Tetragonal Ba2Ti2Co2As4O from first principles

This crystal was modelled from Ba2Ti2Fe2As4O (I4/mmm) by replacing Fe by Co.

Method
VASP relaxed the cell in PBE, with PBE PAW potentials (O, Ti_sv, Co, As, Ba_sv_GW), a 520 eV cutoff, Gaussian smearing of 0.1 eV. That geometry also served for rSCAN (VASP). A copy was also relaxed with the machine-learned potential SevenNet-l3i5.

Computing times, on virtual CPUs of a shared server
Method | k-points | One run
PBE (VASP) | 8×8×8 | 4.8 min on 16 CPUs
rSCAN (VASP) | 8×8×8 | 17 min on 16 CPUs
SevenNet-l3i5 | n/a | under 1 s on 1 CPU
One run is the wall time to compute the 11-atom cell from scratch, at fixed geometry with those k-points, plus any analysis of its bands, orbitals and charges, which differs between methods.

The density of states is a broadened average over interpolated bands, and can be 20% or more from the value at the Fermi level itself. Bulk Ba2Ti2Co2As4O was computed with parallel spins. At its relaxed geometry under PBE, one antiparallel start ends about 40 meV per magnetic atom higher, and no other order was tried.

Properties
Formation energy (eV/atom): PBE gives −1.165
Spin moment per atom (μB): PBE gives 0.11, rSCAN gives 0.21
Volume per atom (Å³): PBE gives 20.06, SevenNet-l3i5 gives 19.30
Density of states within 0.4 eV of E_F (states/eV per atom): PBE gives 0.65, rSCAN gives 0.53

It has no band gap in PBE, and the states at the Fermi level are mainly Ti d and Co d.

Stability
At 0 K, SevenNet-l3i5 finds it unstable, with imaginary vibration at the zone centre (down to 146i cm⁻¹).

Structure
data_Ba2Ti2Co2As4O
_symmetry_space_group_name_H-M 'I4/mmm'
_symmetry_Int_Tables_number 139
_cell_length_a 4.038
_cell_length_b 4.038
_cell_length_c 27.062
_cell_angle_alpha 90
_cell_angle_beta 90
_cell_angle_gamma 90
loop_
_atom_site_label
_atom_site_fract_x
_atom_site_fract_y
_atom_site_fract_z
O1 0 0 0
Ti1 0 0.5 0
Co1 0 0.5 0.25
As1 0 0 0.2934
As2 0 0 0.4334
Ba1 0 0 0.1346